Relaxed structures: AgCu4Al2

Films of AgCu4Al2 with (100) faces were cut to different thicknesses. Each has the bulk's composition, and bare surfaces. Indices refer to the conventional cell of the ordered crystal (I4/mmm). The in-plane lattice was held at the bulk's, and all atoms relaxed.

AgCu4Al2 (I4/mmm), relaxed in PBEsol:
{"group": "I4/mmm", "cell": {"a": 3.01, "c": 19.934}, "sites": [["Ag", "2a", 0, 0, 0], ["Al", "4e", 0, 0, 0.1481], ["Cu", "4e", 0, 0, 0.2831], ["Cu", "4e", 0, 0, 0.4191]]}

The (100) surface of AgCu4Al2 (I4/mmm), 4.5 Å film, relaxed in r2SCAN:
21
Lattice="20.3637 0 0 0 2.9944 0 0 0 16.0126" pbc="T T F"
Ag 10.182 1.497 6.329
Al 7.377 1.497 6.481
Al 12.987 1.497 6.481
Cu 4.741 1.497 6.571
Cu 15.622 1.497 6.571
Cu 1.852 1.497 6.761
Cu 18.511 1.497 6.761
Ag 0 0 8.006
Al 3.365 0 8.006
Cu 6.067 0 8.006
Cu 8.735 0 8.006
Cu 11.629 0 8.006
Cu 14.297 0 8.006
Al 16.999 0 8.006
Cu 1.852 1.497 9.251
Cu 18.511 1.497 9.251
Cu 4.741 1.497 9.441
Cu 15.622 1.497 9.441
Al 7.377 1.497 9.532
Al 12.987 1.497 9.532
Ag 10.182 1.497 9.684

The (100) surface of AgCu4Al2 (I4/mmm), 4.5 Å film, relaxed in PBEsol:
21
Lattice="19.9338 0 0 0 3.01 0 0 0 16.0126" pbc="T T F"
Ag 9.967 1.505 6.324
Al 7.224 1.505 6.462
Al 12.71 1.505 6.462
Cu 4.622 1.505 6.561
Cu 15.312 1.505 6.561
Cu 1.8 1.505 6.752
Cu 18.134 1.505 6.752
Ag 0 0 8.006
Al 3.279 0 8.006
Cu 5.937 0 8.006
Cu 8.566 0 8.006
Cu 11.367 0 8.006
Cu 13.996 0 8.006
Al 16.655 0 8.006
Cu 1.8 1.505 9.261
Cu 18.134 1.505 9.261
Cu 4.622 1.505 9.452
Cu 15.312 1.505 9.452
Al 7.224 1.505 9.551
Al 12.71 1.505 9.551
Ag 9.967 1.505 9.689

The (100) surface of AgCu4Al2 (I4/mmm), 6.0 Å film, relaxed in r2SCAN (doubtful: the cells may differ in a second way, such as a distortion that only some of them made, so their differences needn't come from the stated change):
28
Lattice="20.3637 0 0 0 2.9944 0 0 0 17.5189" pbc="T T F"
Cu 1.93 1.497 6.349
Cu 18.434 1.497 6.349
Cu 4.679 1.497 6.523
Cu 15.684 1.497 6.523
Al 7.435 1.497 6.873
Ag 10.182 1.497 6.891
Al 12.928 1.497 6.873
Ag 0 0 7.321
Al 3.169 0 7.789
Al 17.195 0 7.789
Cu 5.844 0 8.043
Cu 14.519 0 8.043
Cu 8.663 0 8.491
Cu 11.701 0 8.491
Cu 1.519 1.497 9.028
Cu 18.844 1.497 9.028
Cu 4.337 1.497 9.476
Cu 16.026 1.497 9.476
Al 7.013 1.497 9.73
Al 13.351 1.497 9.73
Ag 10.182 1.497 10.198
Ag 0 0 10.628
Al 2.747 0 10.646
Al 17.617 0 10.646
Cu 5.503 0 10.996
Cu 14.861 0 10.996
Cu 8.252 0 11.17
Cu 12.112 0 11.17

The (100) surface of AgCu4Al2 (I4/mmm), 6.0 Å film, relaxed in PBEsol (doubtful: the cells may differ in a second way, such as a distortion that only some of them made, so their differences needn't come from the stated change):
28
Lattice="19.9338 0 0 0 3.01 0 0 0 17.5189" pbc="T T F"
Cu 1.876 1.505 6.338
Cu 18.058 1.505 6.338
Cu 4.572 1.505 6.526
Cu 15.361 1.505 6.526
Al 7.266 1.505 6.814
Ag 9.967 1.505 6.816
Al 12.668 1.505 6.814
Ag 0 0 7.375
Al 3.064 0 7.798
Al 16.869 0 7.798
Cu 5.731 0 8.055
Cu 14.203 0 8.055
Cu 8.501 0 8.437
Cu 11.433 0 8.437
Cu 1.466 1.505 9.082
Cu 18.468 1.505 9.082
Cu 4.236 1.505 9.464
Cu 15.698 1.505 9.464
Al 6.902 1.505 9.721
Al 13.031 1.505 9.721
Ag 9.967 1.505 10.144
Ag 0 0 10.703
Al 2.701 0 10.705
Al 17.233 0 10.705
Cu 5.395 0 10.993
Cu 14.539 0 10.993
Cu 8.091 0 11.181
Cu 11.843 0 11.181

The (100) surface of AgCu4Al2 (I4/mmm), 7.5 Å film, relaxed in r2SCAN:
35
Lattice="20.3637 0 0 0 2.9944 0 0 0 19.0252" pbc="T T F"
Ag 10.182 1.497 6.527
Cu 1.751 1.497 6.634
Cu 4.417 1.497 6.591
Al 7.17 1.497 6.585
Al 13.193 1.497 6.585
Cu 15.946 1.497 6.591
Cu 18.613 1.497 6.634
Ag 0 0 7.951
Al 3.056 0 8.025
Cu 5.782 0 7.99
Cu 8.538 0 7.989
Cu 11.826 0 7.989
Cu 14.581 0 7.99
Al 17.307 0 8.025
Cu 1.644 1.497 9.513
Cu 4.457 1.497 9.513
Al 7.185 1.497 9.513
Ag 10.182 1.497 9.513
Al 13.179 1.497 9.513
Cu 15.906 1.497 9.513
Cu 18.72 1.497 9.513
Al 3.056 0 11.001
Cu 5.782 0 11.036
Cu 8.538 0 11.036
Cu 11.826 0 11.036
Cu 14.581 0 11.036
Al 17.307 0 11.001
Ag 0 0 11.074
Cu 1.751 1.497 12.391
Cu 4.417 1.497 12.434
Al 7.17 1.497 12.441
Al 13.193 1.497 12.441
Cu 15.946 1.497 12.434
Cu 18.613 1.497 12.391
Ag 10.182 1.497 12.498

The (100) surface of AgCu4Al2 (I4/mmm), 7.5 Å film, relaxed in PBEsol:
35
Lattice="19.9338 0 0 0 3.01 0 0 0 19.0252" pbc="T T F"
Al 7.055 1.505 6.543
Ag 9.967 1.505 6.457
Al 12.879 1.505 6.543
Cu 1.702 1.505 6.64
Cu 4.361 1.505 6.578
Cu 15.572 1.505 6.578
Cu 18.232 1.505 6.64
Ag 0 0 7.978
Al 3.013 0 8.013
Cu 5.704 0 7.991
Cu 8.403 0 7.962
Cu 11.531 0 7.962
Cu 14.23 0 7.991
Al 16.921 0 8.013
Cu 1.629 1.505 9.513
Cu 4.388 1.505 9.513
Al 7.086 1.505 9.513
Ag 9.967 1.505 9.513
Al 12.848 1.505 9.513
Cu 15.545 1.505 9.513
Cu 18.305 1.505 9.513
Ag 0 0 11.047
Al 3.013 0 11.012
Cu 5.704 0 11.034
Cu 14.23 0 11.034
Al 16.921 0 11.012
Cu 8.403 0 11.063
Cu 11.531 0 11.063
Cu 1.702 1.505 12.386
Cu 4.361 1.505 12.447
Cu 15.572 1.505 12.447
Cu 18.232 1.505 12.386
Al 7.055 1.505 12.483
Al 12.879 1.505 12.483
Ag 9.967 1.505 12.568
